Computed properties of Ga2AlAs2P (I-4m2)

This crystal was built from Ga2AlAs2Sb (I-4m2; itself made from GaAs by substitution) by replacing Sb by P.

Structure relaxed by PBE in the program VASP. Also run on that structure: G0W0@PBE (VASP). Relaxed separately: the machine-learned potential PET-MAD-S 1.6.

Computing times, on virtual CPUs of a shared server
Method | k-points | One run
PBE (VASP) | 6×6×6 | not given
r2SCAN (GPAW) | 6×6×6 | 13 min on 2 CPUs
HSE06 (VASP) | 4×4×4 | not given
G0W0@PBE (VASP) | 3×3×3 | not given
PET-MAD-S 1.6 | n/a | under 1 s on 1 CPU
One run is the wall time to compute the 6-atom cell from scratch, at fixed geometry with those k-points, plus any analysis of its bands, orbitals and charges, which differs between methods.

The G0W0@PBE gap is rough, as its k-mesh is coarse. The formation energy's elemental references include orthorhombic P. The hardness isn't simulated, but is estimated as 0.151 times the shear modulus, by Teter's empirical rule. In tests on known covalent crystals, that was typically within 20% of the measured hardness, and at times 50% off. It leaves out the hardening of real samples by alloying, dopants and other defects.

data_Ga2AlAs2P
_symmetry_space_group_name_H-M 'I-4m2'
_symmetry_Int_Tables_number 119
_cell_length_a 4.005
_cell_length_b 4.005
_cell_length_c 16.968
_cell_angle_alpha 90
_cell_angle_beta 90
_cell_angle_gamma 90
loop_
_atom_site_label
_atom_site_fract_x
_atom_site_fract_y
_atom_site_fract_z
Al1 0 0 0
Ga1 0 0 0.3292
As1 0 0.5 0.0849
P1 0.5 0 0.25

Al has 4 As at 2.47 Å; Ga has 2 As at 2.48 and 2 P at 2.41 Å.

Property | PBE | G0W0@PBE | PET-MAD-S 1.6
Band gap (eV) | 1.08 | 1.90 | n/a
Formation energy (eV/atom) | −0.408 | n/a | −0.517
Volume per atom (Å³) | 22.68 | n/a | 21.97
Bulk modulus (GPa) | 68 | n/a | 69
Vickers hardness estimate (GPa) | 6.6 | n/a | 6.4
Harmonic-mean electron mass (m_e) | 0.071 | n/a | n/a

In PBE the gap is direct; the valence edge is mainly As p and P p; the conduction edge is mainly Ga s and As s.

At 0 K, PBE finds no imaginary vibration at the zone centre.